Crystal record: PtV2Te6 (C2/m)

The starting structure is a calculated one from the Alexandria database (agm005811994).

r2SCAN+D3(BJ): meta-GGA DFT (VASP), gave the structure
rev-vdW-DF2: plane-wave DFT (VASP), relaxed for itself
LDA: plane-wave DFT (GPAW), at the r2SCAN+D3(BJ) geometry

Computing times, on virtual CPUs of a shared Intel Xeon server
Method | k-points | One run
r2SCAN+D3(BJ) (VASP) | 8×8×4 | not given
r2SCAN+D3(BJ) (GPAW) | 8×8×4 | 5.6 min on 8 CPUs
rev-vdW-DF2 (VASP) | 8×8×4 | not given
LDA (GPAW) | 8×8×4 | 4.5 min on 4 CPUs
r2SCAN (VASP) | 8×8×4 | not given
MS-B86bl (VASP) | 8×8×4 | not given
PBEsol+DMFT (w2dynamics) | 10×10×4 | not given
One run is the wall time to compute the 9-atom cell from scratch, at fixed geometry with those k-points, plus any analysis of its bands, orbitals and charges, which differs between methods. DMFT's k-points and times are for primitive cells, which can have fewer atoms, and one run covers its bands and all the iterations of its loop.

The density of states is a broadened average over interpolated bands, and can be 20% or more from the value at the Fermi level itself.

The crystal is monoclinic, C2/m (No. 12), with a = 13.839 Å, b = 3.708 Å, c = 8.951 Å, β = 104.2°. Its sites are V 4i (0.3073, 0, 0.629); Te 4i (0.0437, 0, 0.310), 4i (0.3251, 0, 0.344), 4i (0.6440, 0, 0.057); Pt 2a (0, 0, 0).

Method | Formation energy (eV/atom) | Volume per atom (Å³) | Density of states at E_F (states/eV per atom)
r2SCAN+D3(BJ) | −0.379 | 24.74 | 0.64
rev-vdW-DF2 | −0.329 | 24.70 | 0.71
LDA | n/a | n/a | 0.71

It has no band gap in r2SCAN+D3(BJ), and the states at the Fermi level are mainly V d and Te p. The hybrid HSE06+D3(BJ) in the program VASP has no result, as it failed a test of convergence. Dynamical mean-field theory (PBEsol+DMFT in w2dynamics; U = 4.9 eV and J = 0.64 eV on V d; a static U of 2 eV on Te p) describes the paramagnet at 600 K. Such results depend on U and J, and some true Mott insulators stay metals. The paramagnet is a metal whose quasiparticles are damped, so its mass enhancement is rough. It has a mass enhancement of 1.8 and unscreened d moments of up to 0.9 μB.